Crystal record: Au2InBi (Pmmm)

Au2InBi was derived from Ni2InBi (Pmm2; itself made from NiSi by substitution) by replacing Ni by Au.

We optimised the atoms and lattice with plane-wave PBEsol in VASP, keeping the symmetry. For comparison we relaxed it with the hybrid HSE06 (our DFT code), the machine-learned potential PET-OMat-S and r2SCAN (our DFT code).

Computing times, on virtual CPUs of a shared AMD EPYC server
Method | k-points | One run
PBEsol (VASP) | 10×10×7 | not given
r2SCAN (our DFT code) | 10×10×7 | 31 s on 1 CPU
HSE06 (our DFT code) | 8×8×6 | 2.3 min on 4 CPUs
RPA@r2SCAN (VASP) | n/a | not given
PET-OMat-S | n/a | under 1 s on 1 CPU
One run is the wall time to compute the 4-atom cell from scratch, at fixed geometry with those k-points, plus any analysis of its bands, orbitals and charges, which differs between methods. The RPA's time for a cell covers about twenty starts of its program, on the primitive cell and several k-meshes, which count as one run.

The relaxed crystal lies within 0.1 Å of the higher symmetry P4/mmm. In a test of crystals so near a higher symmetry, about one in twenty had stopped over 1 meV per atom short of its minimum. The Fermi velocity is from interpolated bands, which at times puts it 10 to 20% too low. HSE06 tends to make a metal's bands too wide and its moments too large, so a GGA is often nearer to measurement. The density of states is a broadened average over interpolated bands, and can be 20% or more from the value at the Fermi level itself.

The crystal is orthorhombic (Pmmm). Its primitive cell in extended XYZ format, in Å:
4
Lattice="4.0258 0 0 0 4.0918 0 0 0 5.763" pbc="T T T"
Au 0 0 4.322
Au 2.013 2.046 1.441
In 0 0 1.441
Bi 2.013 2.046 4.322

Formation energy (eV/atom): PBEsol gives −0.055, HSE06 gives −0.032, PET-OMat-S gives −0.076, r2SCAN gives −0.085
Volume per atom (Å³): PBEsol gives 23.73, HSE06 gives 24.60, PET-OMat-S gives 25.19, r2SCAN gives 24.39
Bulk modulus (GPa): PET-OMat-S gives 58
Density of states at E_F (states/eV per atom): PBEsol gives 0.42, HSE06 gives 0.38, r2SCAN gives 0.41
Highest phonon at Γ (cm⁻¹): HSE06 gives 109, PET-OMat-S gives 111, r2SCAN gives 113
Mean Fermi velocity (10⁵ m/s): PBEsol gives 10.5, HSE06 gives 11.2, r2SCAN gives 10.9

It has no band gap in PBEsol. It has none in HSE06 either.

At 0 K, PBEsol in our DFT code finds no imaginary vibration at the zone centre, though r2SCAN finds almost no stiffness against one strain. The RPA's numerical error is about 5 meV per atom in a crystal with a clear gap and 15 in one without, or at times three times that, so it doesn't resolve smaller differences. In RPA@r2SCAN (VASP), at the PBEsol geometry and so with some strain energy, this crystal's formation energy from the elements is −0.030 eV/atom.